Tetragonal UAg2Si2 from first principles

This crystal was built from UAu2Si2 (P4/nmm) by replacing Au by Ag.

Method
VASP relaxed the cell in PBEsol, with PBE PAW potentials (Si, Ag, U), a 500 eV cutoff, Gaussian smearing of 0.1 eV. That geometry also served for the hybrid HSE06 (our DFT code).

Computing times, on virtual CPUs of a shared AMD EPYC server
Method | k-points | One run
PBEsol (VASP) | 7×7×3 | not given
mBEEF (VASP) | 7×7×3 | not given
r2SCAN (our DFT code) | 7×7×3 | 1.8 min on 1 CPU
r2SCAN (VASP) | 7×7×3 | not given
HSE06 (our DFT code) | 7×7×3 | 6.5 min on 12 CPUs
One run is the wall time to compute the 10-atom cell from scratch, at fixed geometry with those k-points, plus any analysis of its bands, orbitals and charges, which differs between methods.

A machine-learned potential finds that this structure, once disturbed, distorts and gains at least 35 meV per atom. Relaxed with PBEsol (our DFT code) in place of PBEsol (VASP), this cell has proportions that differ by 3%, so its geometry is uncertain. In compounds of U, Np and Pu the orbital moment opposes the spin and is usually the larger, so a spin moment doesn't compare with a measured moment. Several 5f metals to which DFT gives moments, such as δ-Pu and UAl2, really have no magnetic order. Spin-orbit coupling is strong in a 5f shell, and a method leaves it out unless its name or settings say otherwise. Spin-orbit coupling splits 5f bands by about 1 eV, so the gaps, masses and densities of states of a method without it are rough. PBEsol: Without a Hubbard U, the 5f levels lie too near the Fermi level, and PBEsol's volumes for magnetic 5f compounds are typically 4 to 5% below the measured ones. HSE06: A partly filled 5f shell can settle in one of several states, which need not be the lowest, nor the same in every cell. HSE06 tends to make a metal's bands too wide and its moments too large, so a GGA is often nearer to measurement. The density of states is a broadened average over interpolated bands, and can be 20% or more from the value at the Fermi level itself. The spins were started parallel, and another order may lie lower.

Structure
Tetragonal, P4/nmm (No. 129, origin choice 1), with a = 4.154 Å, c = 10.495 Å
Si 2b (0, 0, 1/2), 2c (0, 1/2, 0.1420)
Ag 2a (0, 0, 0), 2c (0, 1/2, 0.3694)
U 2c (1/2, 0, 0.2520)

Stability
At 0 K, the machine-learned potential PET-OMat-S finds it unstable, with imaginary vibration at the zone centre (down to 76i cm⁻¹). In PBEsol it is unstable against its elements.

Properties
Property | Method and value
Formation energy (eV/atom) | PBEsol gives 0.093
Spin moment per atom (μB) | PBEsol gives 0.49, HSE06 gives 0.57
Volume per atom (Å³) | PBEsol gives 18.11
Density of states at E_F (states/eV per atom) | PBEsol gives 1.67, HSE06 gives 0.37

It has no band gap in PBEsol, and the states at the Fermi level are mainly U f. It has none in HSE06 either. r2SCAN in our DFT code disagrees on the formation energy, giving −0.048 eV/atom.